Computed properties of Na2Ni2CS (P4mm)

This crystal was derived from Na2Mn2CS (P4mm; itself made from NaMnP by substitution) by replacing Mn by Ni.

How was it computed?
PBEsol: plane-wave DFT (VASP), gave the structure

Computing times, on virtual CPUs of a shared server
Method | k-points | One run
PBEsol (VASP) | 10×10×4 | 97 s on 1 CPU
One run is the wall time to compute the 6-atom cell from scratch, at fixed geometry with those k-points, plus any analysis of its bands, orbitals and charges, which differs between methods.

The density of states is a broadened average over interpolated bands, and can be 20% or more from the value at the Fermi level itself. The properties listed below are for a state with no moment on Ni. The formation energy's elemental references include diamond-cubic C and the S8 molecule.

Where are the atoms?
data_Na2Ni2CS
_symmetry_space_group_name_H-M 'P4mm'
_symmetry_Int_Tables_number 99
_cell_length_a 3.553
_cell_length_b 3.553
_cell_length_c 8.12
_cell_angle_alpha 90
_cell_angle_beta 90
_cell_angle_gamma 90
loop_
_atom_site_label
_atom_site_fract_x
_atom_site_fract_y
_atom_site_fract_z
C1 0 0 0.1053
Na1 0.5 0.5 0.3131
Na2 0 0 0.6931
S1 0.5 0.5 0.8394
Ni1 0 0.5 0.0246

What does the calculation predict?
Formation energy (eV/atom): PBEsol gives −0.063
Volume per atom (Å³): PBEsol gives 17.09
Density of states at E_F (states/eV per atom): PBEsol gives 0.45

It has no band gap in PBEsol, and the states at the Fermi level are mainly Ni d. The machine-learned potential SevenNet-l3i5 has no result, as it relaxes the crystal to another structure.